Relaxed structures: BiSbSeTe2

A second layer was laid on a sheet of BiSbSeTe2, in different stackings. The atoms and the in-plane lattice relaxed, and the threefold axis kept the layers from sliding.

A sheet of BiSbSeTe2, relaxed in r2SCAN+D3(BJ) (VASP):
5
Lattice="4.2353 0 0 -2.1177 3.6679 0 0 0 20.1269" pbc="T T F"
Te 0 2.445 6.489
Bi 2.118 1.223 8.277
Se 0 0 10.159
Sb 0 2.445 11.932
Te 2.118 1.223 13.642

A sheet of BiSbSeTe2, two layers, parallel, Te over Sb, relaxed in r2SCAN+D3(BJ) (VASP):
10
Lattice="4.235 0 0 -2.1175 3.6676 0 0 0 30.3599" pbc="T T F"
Te 0 2.445 6.395
Bi 2.118 1.223 8.183
Se 0 0 10.065
Sb 0 2.445 11.833
Te 2.118 1.223 13.547
Te 0 2.445 16.815
Bi 2.118 1.223 18.607
Se 0 0 20.486
Sb 0 2.445 22.259
Te 2.118 1.223 23.969

A sheet of BiSbSeTe2, two layers, parallel, Te over Se, relaxed in r2SCAN+D3(BJ) (VASP):
10
Lattice="4.2404 0 0 -2.1202 3.6723 0 0 0 30.3599" pbc="T T F"
Te 0 2.448 6.493
Bi 2.12 1.224 8.276
Se 0 0 10.156
Sb 0 2.448 11.921
Te 2.12 1.224 13.634
Te 0 0 16.728
Bi 0 2.448 18.519
Se 2.12 1.224 20.394
Sb 0 0 22.166
Te 0 2.448 23.872

A sheet of BiSbSeTe2, two layers, turned 180°, Te over Sb, relaxed in r2SCAN+D3(BJ) (VASP):
10
Lattice="4.2365 0 0 -2.1182 3.6689 0 0 0 30.3599" pbc="T T F"
Te 0 2.446 6.446
Bi 2.118 1.223 8.233
Se 0 0 10.115
Sb 0 2.446 11.885
Te 2.118 1.223 13.599
Te 0 2.446 16.765
Bi 0 0 18.557
Se 2.118 1.223 20.435
Sb 0 2.446 22.207
Te 0 0 23.916

A sheet of BiSbSeTe2, two layers, turned 180°, Te over Se, relaxed in r2SCAN+D3(BJ) (VASP):
10
Lattice="4.2362 0 0 -2.1181 3.6686 0 0 0 30.3599" pbc="T T F"
Te 0 2.446 6.446
Bi 2.118 1.223 8.232
Se 0 0 10.114
Sb 0 2.446 11.884
Te 2.118 1.223 13.597
Te 0 0 16.764
Bi 2.118 1.223 18.557
Se 0 2.446 20.436
Sb 0 0 22.209
Te 2.118 1.223 23.918
